Trigonal RbKPb2P2 from first principles

RbKPb2P2 was built from RbKPb2As2 (P3m1) by replacing As by P.

HSE06: hybrid DFT (our DFT code), gave the structure
r2SCAN: meta-GGA DFT (our DFT code), relaxed for itself
r2SCAN+SOC: meta-GGA DFT (our DFT code), relaxed for itself

Computing times, on virtual CPUs of a shared AMD EPYC server
Method | k-points | One run
HSE06 (our DFT code) | 7×7×2 | 58 s on 2 CPUs
r2SCAN (our DFT code) | 7×7×2 | 28 s on 1 CPU
MGGAC (VASP) | 7×7×2 | not given
r2SCAN+SOC (our DFT code) | 7×7×2 | 39 s on 1 CPU
M06-SX (VASP) | 4×4×1 | not given
One run is the wall time to compute the 6-atom cell from scratch, at fixed geometry with those k-points, plus any analysis of its bands, orbitals and charges, which differs between methods.

The formation energy's elemental references include orthorhombic P.

data_RbKPb2P2
_symmetry_space_group_name_H-M 'P3m1'
_symmetry_Int_Tables_number 156
_cell_length_a 4.17
_cell_length_b 4.17
_cell_length_c 12.958
_cell_angle_alpha 90
_cell_angle_beta 90
_cell_angle_gamma 120
loop_
_atom_site_label
_atom_site_fract_x
_atom_site_fract_y
_atom_site_fract_z
K1 0.3333 0.6667 0.496
P1 0 0 0.3351
P2 0.3333 0.6667 0.8224
Rb1 0 0 0.9955
Pb1 0.6667 0.3333 0.2348
Pb2 0.6667 0.3333 0.7224

Property | Method and value
Band gap (eV) | HSE06 gives 0.86, r2SCAN gives 0.71, r2SCAN+SOC gives 0.59
Formation energy (eV/atom) | HSE06 gives −0.306, r2SCAN gives −0.405, r2SCAN+SOC gives −0.380
Volume per atom (Å³) | HSE06 gives 32.52, r2SCAN gives 32.44, r2SCAN+SOC gives 32.21
Harmonic-mean electron mass (m_e) | HSE06 gives 0.154, r2SCAN gives 0.194, r2SCAN+SOC gives 0.280

In HSE06 the gap is indirect. MGGAC in the program VASP disagrees on the band gap, giving 1.11 eV.

At 0 K, PBEsol in our DFT code finds no imaginary vibration at the zone centre.